Relaxed structures: MgHgZn2S4

In MgHgZn2S4, every Mg atom was replaced by Be or Cd. Each began in the structure of MgHgZn2S4, and the atoms and the lattice relaxed within its symmetry.

MgHgZn2S4 (I-42m), relaxed in WC (GPAW):
{"group": "I-42m", "cell": {"a": 5.507, "c": 11.321}, "sites": [["Hg", "2b", 0, 0, 0.5], ["Mg", "2a", 0, 0, 0], ["S", "8i", 0.2413, 0.2413, 0.8636], ["Zn", "4d", 0, 0.5, 0.25]]}

BeHgZn2S4 (I-42m), relaxed in PBEsol (our DFT code):
{"group": "I-42m", "cell": {"a": 5.392, "c": 10.451}, "sites": [["Be", "2a", 0, 0, 0], ["Hg", "2b", 0, 0, 0.5], ["S", "8i", 0.2166, 0.2166, 0.8752], ["Zn", "4d", 0, 0.5, 0.25]]}

BeHgZn2S4 (I-42m), relaxed in WC (GPAW):
{"group": "I-42m", "cell": {"a": 5.404, "c": 10.459}, "sites": [["Be", "2a", 0, 0, 0], ["Hg", "2b", 0, 0, 0.5], ["S", "8i", 0.2163, 0.2163, 0.8747], ["Zn", "4d", 0, 0.5, 0.25]]}

BeHgZn2S4 (I-42m), relaxed in r2SCAN+D3(BJ) (our DFT code):
{"group": "I-42m", "cell": {"a": 5.413, "c": 10.426}, "sites": [["Be", "2a", 0, 0, 0], ["Hg", "2b", 0, 0, 0.5], ["S", "8i", 0.2162, 0.2162, 0.875], ["Zn", "4d", 0, 0.5, 0.25]]}

CdHgZn2S4 (I-42m), relaxed in WC (GPAW):
{"group": "I-42m", "cell": {"a": 5.561, "c": 11.37}, "sites": [["Cd", "2a", 0, 0, 0], ["Hg", "2b", 0, 0, 0.5], ["S", "8i", 0.2474, 0.2474, 0.861], ["Zn", "4d", 0, 0.5, 0.25]]}

CdHgZn2S4 (I-42m), relaxed in r2SCAN+D3(BJ) (our DFT code):
{"group": "I-42m", "cell": {"a": 5.564, "c": 11.417}, "sites": [["Cd", "2a", 0, 0, 0], ["Hg", "2b", 0, 0, 0.5], ["S", "8i", 0.2481, 0.2481, 0.8609], ["Zn", "4d", 0, 0.5, 0.25]]}

CdHgZn2S4 (I-42m), held on the lattice of MgHgZn2S4, relaxed in r2SCAN (our DFT code):
{"group": "I-42m", "cell": {"a": 5.544, "c": 11.339}, "sites": [["Cd", "2a", 0, 0, 0], ["Hg", "2b", 0, 0, 0.5], ["S", "8i", 0.2481, 0.2481, 0.8608], ["Zn", "4d", 0, 0.5, 0.25]]}

CdHgZn2S4 (I-42m), held on the lattice of MgHgZn2S4, relaxed in WC (GPAW):
{"group": "I-42m", "cell": {"a": 5.507, "c": 11.321}, "sites": [["Cd", "2a", 0, 0, 0], ["Hg", "2b", 0, 0, 0.5], ["S", "8i", 0.2473, 0.2473, 0.8609], ["Zn", "4d", 0, 0.5, 0.25]]}

CdHgZn2S4 (I-42m), held on the lattice of MgHgZn2S4, relaxed in r2SCAN+D3(BJ) (our DFT code):
{"group": "I-42m", "cell": {"a": 5.513, "c": 11.291}, "sites": [["Cd", "2a", 0, 0, 0], ["Hg", "2b", 0, 0, 0.5], ["S", "8i", 0.2481, 0.2481, 0.8608], ["Zn", "4d", 0, 0.5, 0.25]]}
